Orthorhombic Fe6Pd8CoNi from first principles

Fe6Pd8CoNi was built from Fe3Pd4Ni (I4/mmm) by replacing 50% of the Ni by Co in an ordered pattern.

We optimised the atoms and lattice with plane-wave PBEsol in our DFT code, keeping the symmetry. We then ran the hybrid HSE06 (our DFT code) on the result. For comparison we relaxed it with the machine-learned potential SevenNet-l3i5.

Computing times, on virtual CPUs of a shared AMD EPYC server
Method | k-points | One run
PBEsol (our DFT code) | 7×7×7 | 2.7 min on 2 CPUs
r2SCAN (VASP) | 7×7×7 | not given
HISS (our DFT code) | 7×7×7 | 3.6 min on 16 CPUs
HSE06 (our DFT code) | 7×7×7 | 11 min on 16 CPUs
SevenNet-l3i5 | n/a | under 1 s on 1 CPU
PBEsol+DMFT (w2dynamics) | 8×6×8 | not given
One run is the wall time to compute the 16-atom cell from scratch, at fixed geometry with those k-points, plus any analysis of its bands, orbitals and charges, which differs between methods. DMFT's k-points and times are for primitive cells, which can have fewer atoms, and one run covers its bands and all the iterations of its loop.

HSE06 tends to make a metal's bands too wide and its moments too large, so a GGA is often nearer to measurement. Bulk Fe6Pd8CoNi was computed with parallel spins. At its relaxed geometry under PBEsol, the lower of two antiparallel starts ends about 55 meV per magnetic atom higher, and no other order was tried.

Formation energy (eV/atom): PBEsol gives −0.024, SevenNet-l3i5 gives −0.069
Spin moment per atom (μB): PBEsol gives 1.45, HSE06 gives 1.60
Volume per atom (Å³): PBEsol gives 13.08, SevenNet-l3i5 gives 13.69
Bulk modulus (GPa): PBEsol gives 199, SevenNet-l3i5 gives 171

It has no band gap in PBEsol, and the states at the Fermi level are mainly Fe d and Pd d. It has none in HISS or HSE06 either. Dynamical mean-field theory (PBEsol+DMFT in w2dynamics; U = 7.3 eV and J = 0.88 eV on Co d; U = 6.6 eV and J = 0.82 eV on Fe d; U = 8.5 eV and J = 0.93 eV on Ni d; U = 5.1 eV and J = 0.7 eV on Pd d) describes the paramagnet at 600 K. Such results depend on U and J. The paramagnet is a bad metal, in which d electrons of Fe scatter too strongly to form quasiparticles, so it has no mass enhancement. It has unscreened d moments of up to 2.9 μB.

At 0 K, SevenNet-l3i5 finds no imaginary vibration in a supercell of 64 atoms.

The crystal is orthorhombic (Cmmm). Its primitive cell in extended XYZ format, in Å:
16
Lattice="3.7616 3.7616 0 3.7629 -3.7629 0 1.8808 1.8808 -7.3931" pbc="T T T"
Fe 0 0 0
Fe 3.762 -0.001 0
Fe 1.881 1.881 -3.687
Fe 5.643 1.88 -3.702
Fe 3.762 -0.001 -3.691
Fe 3.762 3.762 -3.706
Co 1.881 1.881 0
Ni 1.881 -1.881 0
Pd 5.644 3.762 -5.554
Pd 5.642 -0.001 -5.554
Pd 3.763 1.881 -1.839
Pd 3.762 -1.882 -1.839
Pd 3.761 1.88 -5.554
Pd 7.525 1.881 -5.554
Pd 1.881 -0.001 -1.839
Pd 5.644 0 -1.839